Relaxed structures: Sc3In2N5

In Sc3In2N5, one Sc atom in 9 (site 1 of 2) was replaced by Al, Ti or Sn. All runs used one cell of 30 atoms, in which the atoms and the lattice relaxed.

Al substituting for Sc (site 1 of 2) in Sc3In2N5 (Immm), 1 in 9, relaxed in LDA (VASP):
30
Lattice="3.1771 4.5064 0 6.3524 -4.5052 0 -1.5885 -2.2532 -7.9078" pbc="T T T"
Sc 3.181 -4.503 -7.902
N 3.176 -2.253 -7.898
Sc 0 0 -7.874
Sc 3.171 -0.002 -7.902
N 4.824 -4.508 -6.27
In 4.772 -2.257 -6.287
In 1.581 -2.248 -6.287
N 1.528 0.003 -6.27
N 4.765 0.001 -6.336
In 1.589 2.253 -6.287
N 6.353 -2.33 -4.663
Al 0 0 -4.736
Sc 3.158 0.002 -4.741
Sc 6.372 0 -4.741
N 3.177 2.331 -4.663
N 3.176 -2.253 -4.632
N 4.826 -4.508 -3.319
N 1.526 0.003 -3.319
N 4.765 0.001 -3.28
Sc 4.777 -2.272 -3.175
Sc 1.575 -2.233 -3.175
Sc 1.589 2.253 -3.175
N 3.176 -2.253 -1.564
N 6.357 -2.235 -1.567
In 0 0 -1.632
In 3.174 -0.003 -1.619
In 6.355 0.005 -1.619
N 3.172 2.236 -1.567
N 1.582 -0.01 -0.012
N 7.947 0.011 -0.012

Ti substituting for Sc (site 1 of 2) in Sc3In2N5 (Immm), 1 in 9, relaxed in LDA (VASP):
30
Lattice="3.1807 4.5061 0 6.3608 -4.5056 0 -1.5904 -2.2531 -7.9346" pbc="T T T"
Sc 3.182 -4.502 -7.931
N 3.18 -2.253 -7.93
Sc 0 0 -7.893
Sc 3.179 -0.003 -7.931
N 4.771 0 -6.354
N 4.809 -4.51 -6.306
In 1.591 -2.254 -6.314
In 4.77 -2.251 -6.314
N 1.552 0.005 -6.306
In 1.59 2.253 -6.317
Sc 3.168 -0.004 -4.775
Sc 6.373 0.004 -4.775
N 3.18 -2.253 -4.669
N 6.364 -2.338 -4.682
Ti 0 0 -4.718
N 3.178 2.338 -4.682
N 4.828 -4.508 -3.331
N 1.532 0.003 -3.331
N 4.771 0 -3.282
Sc 1.582 -2.25 -3.174
Sc 4.779 -2.255 -3.174
Sc 1.59 2.253 -3.168
N 3.18 -2.253 -1.58
N 6.364 -2.246 -1.582
In 0 0 -1.603
In 3.186 -0.001 -1.618
In 6.356 0.001 -1.618
N 3.178 2.247 -1.582
N 1.594 -0.003 -0.006
N 7.948 0.004 -0.006

Sn substituting for Sc (site 1 of 2) in Sc3In2N5 (Immm), 1 in 9, relaxed in LDA (VASP):
30
Lattice="3.1978 4.5322 0 6.3955 -4.5322 0 -1.5989 -2.2661 -7.9789" pbc="T T T"
N 3.198 -2.266 -7.978
N 4.813 -4.529 -6.358
In 1.612 -2.286 -6.361
In 4.784 -2.246 -6.361
N 1.583 -0.003 -6.358
N 4.797 0 -6.381
In 1.599 2.266 -6.381
Sn 0 0 -4.805
Sc 3.222 -0.011 -4.803
Sc 6.371 0.012 -4.803
N 3.198 -2.266 -4.692
N 6.397 -2.287 -4.729
N 3.196 2.287 -4.729
N 4.814 -4.533 -3.275
N 1.581 0 -3.275
N 4.797 0 -3.288
Sc 1.612 -2.276 -3.16
Sc 4.783 -2.256 -3.16
Sc 1.599 2.266 -3.156
N 3.198 -2.266 -1.588
N 6.405 -2.255 -1.592
In 0 0 -1.607
In 3.207 0.001 -1.617
In 6.386 -0.001 -1.617
N 3.188 2.255 -1.592
Sc 4.792 -2.266 -0.007
N 1.601 -0.004 -0.005
N 7.992 0.004 -0.005
Sc 1.599 2.266 -0.034
Sc 4.801 2.266 -0.007
